Crystal record: Sn2Ge3Si3 (Cmm2)

The starting structure is that of Si (Fd-3m), with 3/8 of the Si replaced by Ge and 1/4 of the Si replaced by Sn in one ordered arrangement.

Structure relaxed by PBEsol in a DFT program. Relaxed separately: the machine-learned potential PET-MAD-S 1.6 and r2SCAN.

Computing times, on virtual CPUs of a shared AMD EPYC server
Method | k-points | One run
PBEsol | 7×7×7 | 67 s on 1 CPU
r2SCAN | 7×7×7 | 50 s on 1 CPU
HSE06 | 6×6×6 | 66 s on 6 CPUs
PET-MAD-S 1.6 | n/a | under 1 s on 1 CPU
One run is the wall time to compute the 8-atom cell from scratch, at fixed geometry with those k-points, plus any analysis of its bands, orbitals and charges, which differs between methods.

The hardness isn't simulated, but is estimated as 0.151 times the shear modulus, by Teter's empirical rule. In tests on known covalent crystals, that was typically within 20% of the measured hardness, and at times 50% off. It leaves out the hardening of real samples by alloying, dopants and other defects.

Property | Method and value
Formation energy (eV/atom) | PBEsol gives 0.085, PET-MAD-S 1.6 gives 0.087, r2SCAN gives 0.093
Volume per atom (Å³) | PBEsol gives 24.35, PET-MAD-S 1.6 gives 24.58, r2SCAN gives 24.50
Bulk modulus (GPa) | PBEsol gives 67, PET-MAD-S 1.6 gives 64, r2SCAN gives 70
Vickers hardness estimate (GPa) | PBEsol gives 6.4, PET-MAD-S 1.6 gives 5.5, r2SCAN gives 7.3

It has no band gap in PBEsol, and the states at the Fermi level are mainly Ge p, Si p and Sn p.

At 0 K, PBEsol finds no imaginary vibration at the zone centre. In PBEsol it is unstable against its elements.

data_Sn2Ge3Si3
_symmetry_space_group_name_H-M 'Cmm2'
_symmetry_Int_Tables_number 35
_cell_length_a 8.154
_cell_length_b 8.205
_cell_length_c 5.824
_cell_angle_alpha 90
_cell_angle_beta 90
_cell_angle_gamma 90
loop_
_atom_site_label
_atom_site_fract_x
_atom_site_fract_y
_atom_site_fract_z
Si1 0.2467 0 0.7289
Si2 0 0 0.5045
Ge1 0 0.5 0.5047
Ge2 0 0.2466 0.2719
Sn1 0.25 0.25 0.9945